Computed properties of LaYPt4Ge4 (P4mm)

This crystal was derived from LaYPt4Si4 (P4mm; itself made from YIr2Si2 by substitution) by replacing Si by Ge.

How was it computed?
PBEsol: plane-wave DFT (our DFT code), gave the structure
PET-MAD-S 1.6: machine-learned potential, relaxed for itself

Computing times, on virtual CPUs of a shared Intel Xeon (Granite Rapids) server
Method | k-points | One run
PBEsol (our DFT code) | 7×7×3 | 94 s on 1 CPU
r2SCAN (VASP) | 7×7×3 | not given
PET-MAD-S 1.6 | n/a | under 1 s on 1 CPU
One run is the wall time to compute the 10-atom cell from scratch, at fixed geometry with those k-points, plus any analysis of its bands, orbitals and charges, which differs between methods.

A machine-learned potential finds that this structure, once disturbed, distorts and gains at least 14 meV per atom. The density of states is a broadened average over interpolated bands, and can be 20% or more from the value at the Fermi level itself.

Where are the atoms?
data_LaYPt4Ge4
_symmetry_space_group_name_H-M 'P4mm'
_symmetry_Int_Tables_number 99
_cell_length_a 4.321
_cell_length_b 4.321
_cell_length_c 9.969
_cell_angle_alpha 90
_cell_angle_beta 90
_cell_angle_gamma 90
loop_
_atom_site_label
_atom_site_fract_x
_atom_site_fract_y
_atom_site_fract_z
Ge1 0 0.5 0.5033
Ge2 0 0 0.1284
Ge3 0.5 0.5 0.8678
Y1 0 0 0.7484
La1 0.5 0.5 0.2544
Pt1 0 0 0.3759
Pt2 0.5 0.5 0.6268
Pt3 0 0.5 0.9958

What does the calculation predict?
Property | PBEsol | PET-MAD-S 1.6
Formation energy (eV/atom) | −0.951 | −0.980
Volume per atom (Å³) | 18.61 | 18.96
Bulk modulus (GPa) | n/a | 121
Density of states at E_F (states/eV per atom) | 0.55 | n/a

It has no band gap in PBEsol.

What is known of its stability?
At 0 K, PET-MAD-S 1.6 finds it unstable, with imaginary vibration in a supercell of 40 atoms (down to 29i cm⁻¹).